Relaxed structures: V3Sn

Biaxial strain was applied to V3Sn in the (0001) plane. Positive strain is tensile. The atoms and the rest of the lattice relaxed, so that the only stress is the imposed one.

V3Sn (P63/mmc), unstable to distortion according to a learned potential, relaxed in SG4 (VASP):
{"group": "P6_3/mmc", "cell": {"a": 5.576, "c": 4.478}, "sites": [["Sn", "2d", "1/3", "2/3", 0.75], ["V", "6h", 0.1505, 0.301, 0.25]]}

V3Sn (P63/mmc), unstable to distortion according to a learned potential, relaxed in LDA (SIESTA):
{"group": "P6_3/mmc", "cell": {"a": 5.532, "c": 4.435}, "sites": [["Sn", "2d", "1/3", "2/3", 0.75], ["V", "6h", 0.1497, 0.2994, 0.25]]}

V3Sn (P63/mmc), -0.5% biaxial strain in the (0001) plane, relaxed in r2SCAN (VASP):
{"group": "P6_3/mmc", "cell": {"a": 5.591, "c": 4.522}, "sites": [["Sn", "2d", "1/3", "2/3", 0.75], ["V", "6h", 0.1503, 0.3007, 0.25]]}

V3Sn (P63/mmc), -0.5% biaxial strain in the (0001) plane, relaxed in PBEsol (GPAW):
{"group": "P6_3/mmc", "cell": {"a": 5.548, "c": 4.491}, "sites": [["Sn", "2d", "1/3", "2/3", 0.75], ["V", "6h", 0.1511, 0.3022, 0.25]]}

V3Sn (P63/mmc), -0.5% biaxial strain in the (0001) plane, relaxed in SG4 (VASP):
{"group": "P6_3/mmc", "cell": {"a": 5.548, "c": 4.494}, "sites": [["Sn", "2d", "1/3", "2/3", 0.75], ["V", "6h", 0.1509, 0.3018, 0.25]]}

V3Sn (P63/mmc), -1% biaxial strain in the (0001) plane, relaxed in r2SCAN (VASP):
{"group": "P6_3/mmc", "cell": {"a": 5.563, "c": 4.538}, "sites": [["Sn", "2d", "1/3", "2/3", 0.75], ["V", "6h", 0.1508, 0.3015, 0.25]]}

V3Sn (P63/mmc), -1% biaxial strain in the (0001) plane, relaxed in PBEsol (GPAW):
{"group": "P6_3/mmc", "cell": {"a": 5.52, "c": 4.508}, "sites": [["Sn", "2d", "1/3", "2/3", 0.75], ["V", "6h", 0.1515, 0.3029, 0.25]]}

V3Sn (P63/mmc), -1% biaxial strain in the (0001) plane, relaxed in SG4 (VASP):
{"group": "P6_3/mmc", "cell": {"a": 5.52, "c": 4.51}, "sites": [["Sn", "2d", "1/3", "2/3", 0.75], ["V", "6h", 0.1513, 0.3026, 0.25]]}

V3Sn (P63/mmc), -1.5% biaxial strain in the (0001) plane, relaxed in r2SCAN (VASP):
{"group": "P6_3/mmc", "cell": {"a": 5.535, "c": 4.555}, "sites": [["Sn", "2d", "1/3", "2/3", 0.75], ["V", "6h", 0.1512, 0.3023, 0.25]]}

V3Sn (P63/mmc), -1.5% biaxial strain in the (0001) plane, relaxed in PBEsol (GPAW):
{"group": "P6_3/mmc", "cell": {"a": 5.493, "c": 4.524}, "sites": [["Sn", "2d", "1/3", "2/3", 0.75], ["V", "6h", 0.1518, 0.3036, 0.25]]}

V3Sn (P63/mmc), -1.5% biaxial strain in the (0001) plane, relaxed in SG4 (VASP):
{"group": "P6_3/mmc", "cell": {"a": 5.492, "c": 4.526}, "sites": [["Sn", "2d", "1/3", "2/3", 0.75], ["V", "6h", 0.1517, 0.3033, 0.25]]}

V3Sn (P63/mmc), -1.5% biaxial strain in the (0001) plane, relaxed in LDA (SIESTA):
{"group": "P6_3/mmc", "cell": {"a": 5.449, "c": 4.485}, "sites": [["Sn", "2d", "1/3", "2/3", 0.75], ["V", "6h", 0.1507, 0.3014, 0.25]]}

V3Sn (P63/mmc), -1.5% biaxial strain in the (0001) plane, other dimensions held, relaxed in r2SCAN (VASP):
{"group": "P6_3/mmc", "cell": {"a": 5.535, "c": 4.506}, "sites": [["Sn", "2d", "1/3", "2/3", 0.75], ["V", "6h", 0.1514, 0.3028, 0.25]]}

V3Sn (P63/mmc), -1.5% biaxial strain in the (0001) plane, other dimensions held, relaxed in PBEsol (GPAW):
{"group": "P6_3/mmc", "cell": {"a": 5.493, "c": 4.475}, "sites": [["Sn", "2d", "1/3", "2/3", 0.75], ["V", "6h", 0.1521, 0.3042, 0.25]]}

V3Sn (P63/mmc), -1.5% biaxial strain in the (0001) plane, other dimensions held, relaxed in SG4 (VASP):
{"group": "P6_3/mmc", "cell": {"a": 5.492, "c": 4.478}, "sites": [["Sn", "2d", "1/3", "2/3", 0.75], ["V", "6h", 0.1519, 0.3038, 0.25]]}
